Relaxed structures: HfMoN2

In HfMoN2, every Mo atom was replaced by V, Nb, Ru or W. Each began in the structure of HfMoN2, and the atoms and the lattice relaxed within its symmetry.

HfWN2 (P-6m2), relaxed in PBE:
{"group": "P-6m2", "cell": {"a": 2.962, "c": 5.786}, "sites": [["Hf", "1c", "1/3", "2/3", 0], ["N", "2i", "2/3", "1/3", 0.2759], ["W", "1b", 0, 0, 0.5]]}

HfNbN2 (P-6m2), held on the lattice of HfMoN2, relaxed in PBE:
{"group": "P-6m2", "cell": {"a": 3.005, "c": 5.582}, "sites": [["Hf", "1c", "1/3", "2/3", 0], ["N", "2i", "2/3", "1/3", 0.2576], ["Nb", "1b", 0, 0, 0.5]]}
